Trigonal GeSnBr2I2 from first principles

GeSnBr2I2 was built from PbSnBr2I2 (R3m; itself made from PbI2 by substitution) by replacing Pb by Ge.

VASP relaxed the cell in rev-vdW-DF2, with PBE PAW potentials (Ge_d, Br, Sn_d, I), a 500 eV cutoff, Gaussian smearing of 0.02 eV. That geometry also served for the hybrid HSEsol (VASP) and r2SCAN+rVV10 (VASP).

Computing times, on virtual CPUs of a shared server
Method | k-points | One run
rev-vdW-DF2 (VASP) | 7×7×7 | 2.2 min on 4 CPUs
r2SCAN+rVV10 (VASP) | 7×7×7 | 8.5 min on 2 CPUs
HSEsol (VASP) | 4×4×4 | 10 min on 6 CPUs
One run is the wall time to compute the 6-atom cell from scratch, at fixed geometry with those k-points, plus any analysis of its bands, orbitals and charges, which differs between methods.

Spin-orbit coupling is left out of the properties listed below, though the crystal holds I. The formation energy's elemental references include the Br2 molecule and the I2 molecule.

The crystal is trigonal, R3m (No. 160, hexagonal axes), with a = 4.253 Å, c = 39.928 Å. Its sites are Br 3a (0, 0, 0.8732), 3a (0, 0, 0.7122); Sn 3a (0, 0, 0.0022); I 3a (0, 0, 0.1248), 3a (0, 0, 0.2854); Ge 3a (0, 0, 0.5022). Sn has 3 Br at 3.01 and 3 I at 3.17 Å; Ge has 3 Br at 2.88 and 3 I at 3.02 Å.

Band gap (eV): rev-vdW-DF2 gives 1.73, HSEsol gives 2.37, r2SCAN+rVV10 gives 1.98
Formation energy (eV/atom): rev-vdW-DF2 gives −0.815
Volume per atom (Å³): rev-vdW-DF2 gives 34.75
Harmonic-mean electron mass (m_e): rev-vdW-DF2 gives 0.358

In rev-vdW-DF2 the gap is direct; the valence edge is mainly I p and Br p; the conduction edge is mainly Ge p. Local-orbital LDA in the program SIESTA disagrees on the volume per atom, giving 32.19 Å³.